Relaxed structures: Y4Zn3Ga

One point defect at a time was put into Y4Zn3Ga: Zn vacancy (14-fold site); Y vacancy (next to 3 Ga and 5 Zn); Y vacancy (next to 1 Ga and 7 Zn). The perfect cell has 32 atoms. Its lattice was held, and the atoms relaxed.

A neutral Zn vacancy (14-fold site) in Y4Zn3Ga (R-3m), 32-atom cell, relaxed in r2SCAN:
{"group": "R3m", "cell": {"a": 10.083, "c": 24.736}, "sites": [["Ga", "3a", 0, 0, 0.5003], ["Ga", "9b", 0.0021, 0.501, 0.4992], ["Y", "3a", 0, 0, 0.1249], ["Y", "3a", 0, 0, 0.3766], ["Y", "3a", 0, 0, 0.6249], ["Y", "3a", 0, 0, 0.8744], ["Y", "9b", 0.0001, 0.5001, 0.8749], ["Y", "9b", 0.0019, 0.501, 0.375], ["Y", "9b", 0.0028, 0.5014, 0.6251], ["Y", "9b", 0.1669, 0.3337, 0.4581], ["Zn", "3a", 0, 0, 0.0005], ["Zn", "3a", 0, 0, 0.2566], ["Zn", "9b", 0.0016, 0.5008, 0.7477], ["Zn", "9b", 0.0044, 0.5022, 0.9988], ["Zn", "9b", 0.1667, 0.3334, 0.5857]]}

A neutral Zn vacancy (14-fold site) in Y4Zn3Ga (R-3m), 32-atom cell, relaxed in PBEsol:
{"group": "R3m", "cell": {"a": 9.965, "c": 24.444}, "sites": [["Ga", "3a", 0, 0, 0.4995], ["Ga", "9b", 0.1667, 0.3335, 0.8336], ["Y", "3a", 0, 0, 0.1258], ["Y", "3a", 0, 0, 0.3744], ["Y", "3a", 0, 0, 0.6234], ["Y", "3a", 0, 0, 0.8752], ["Y", "9b", 0.0005, 0.5003, 0.1252], ["Y", "9b", 0.0017, 0.5009, 0.8754], ["Y", "9b", 0.1677, 0.3354, 0.9583], ["Y", "9b", 0.1682, 0.3365, 0.7081], ["Zn", "3a", 0, 0, 0.7446], ["Zn", "3a", 0, 0, 0.9993], ["Zn", "9b", 0.167, 0.334, 0.0816], ["Zn", "9b", 0.1674, 0.3347, 0.585], ["Zn", "9b", 0.1696, 0.3392, 0.3349]]}

A neutral Y vacancy (next to 3 Ga and 5 Zn) in Y4Zn3Ga (R-3m), 32-atom cell, relaxed in r2SCAN:
{"group": "R3m", "cell": {"a": 10.083, "c": 24.736}, "sites": [["Ga", "3a", 0, 0, 0.499], ["Ga", "9b", 0.1674, 0.3348, 0.8332], ["Y", "3a", 0, 0, 0.1239], ["Y", "3a", 0, 0, 0.3754], ["Y", "3a", 0, 0, 0.6249], ["Y", "9b", 0.0023, 0.5011, 0.8752], ["Y", "9b", 0.0023, 0.5012, 0.3749], ["Y", "9b", 0.0191, 0.5095, 0.6207], ["Y", "9b", 0.175, 0.35, 0.4629], ["Zn", "3a", 0, 0, 0.0031], ["Zn", "3a", 0, 0, 0.2541], ["Zn", "3a", 0, 0, 0.7467], ["Zn", "9b", 0.005, 0.5025, 0.2516], ["Zn", "9b", 0.0052, 0.5026, 0.0007], ["Zn", "9b", 0.1681, 0.3362, 0.08]]}

A neutral Y vacancy (next to 3 Ga and 5 Zn) in Y4Zn3Ga (R-3m), 32-atom cell, relaxed in PBEsol:
{"group": "R3m", "cell": {"a": 9.965, "c": 24.444}, "sites": [["Ga", "3a", 0, 0, 0.4999], ["Ga", "9b", 0.168, 0.3361, 0.8335], ["Y", "3a", 0, 0, 0.3743], ["Y", "3a", 0, 0, 0.6244], ["Y", "3a", 0, 0, 0.8754], ["Y", "9b", 0.0115, 0.5058, 0.8716], ["Y", "9b", 0.1681, 0.3362, 0.4582], ["Y", "9b", 0.1686, 0.3372, 0.9586], ["Y", "9b", 0.1753, 0.3506, 0.7121], ["Zn", "3a", 0, 0, 0.2497], ["Zn", "3a", 0, 0, 0.7459], ["Zn", "3a", 0, 0, 0.9958], ["Zn", "9b", 0.0011, 0.5005, 0.2529], ["Zn", "9b", 0.169, 0.338, 0.0832], ["Zn", "9b", 0.1699, 0.3398, 0.3331]]}

A neutral Y vacancy (next to 1 Ga and 7 Zn) in Y4Zn3Ga (R-3m), 32-atom cell, relaxed in r2SCAN:
{"group": "R3m", "cell": {"a": 10.083, "c": 24.736}, "sites": [["Ga", "3a", 0, 0, 0.0005], ["Ga", "9b", 0.1688, 0.3376, 0.3331], ["Y", "3a", 0, 0, 0.3743], ["Y", "3a", 0, 0, 0.6247], ["Y", "3a", 0, 0, 0.8737], ["Y", "9b", 0.0015, 0.5007, 0.6251], ["Y", "9b", 0.0029, 0.5015, 0.1251], ["Y", "9b", 0.0163, 0.5082, 0.8714], ["Y", "9b", 0.1741, 0.3482, 0.7126], ["Zn", "3a", 0, 0, 0.2474], ["Zn", "3a", 0, 0, 0.5019], ["Zn", "3a", 0, 0, 0.7506], ["Zn", "9b", 0.0009, 0.5005, 0.7514], ["Zn", "9b", 0.003, 0.5015, 0.2478], ["Zn", "9b", 0.0033, 0.5017, 0.5007]]}

A neutral Y vacancy (next to 1 Ga and 7 Zn) in Y4Zn3Ga (R-3m), 32-atom cell, relaxed in PBEsol:
{"group": "R3m", "cell": {"a": 9.965, "c": 24.444}, "sites": [["Ga", "3a", 0, 0, 0.9977], ["Ga", "9b", 0.003, 0.5015, 0.0005], ["Y", "3a", 0, 0, 0.1259], ["Y", "3a", 0, 0, 0.3753], ["Y", "3a", 0, 0, 0.6251], ["Y", "9b", 0.0109, 0.5054, 0.6216], ["Y", "9b", 0.1678, 0.3357, 0.7081], ["Y", "9b", 0.1685, 0.3371, 0.2084], ["Y", "9b", 0.1742, 0.3483, 0.4616], ["Zn", "3a", 0, 0, 0.2494], ["Zn", "3a", 0, 0, 0.4975], ["Zn", "3a", 0, 0, 0.7507], ["Zn", "9b", 0.1684, 0.3368, 0.0851], ["Zn", "9b", 0.1686, 0.3373, 0.8331], ["Zn", "9b", 0.1689, 0.3378, 0.5827]]}
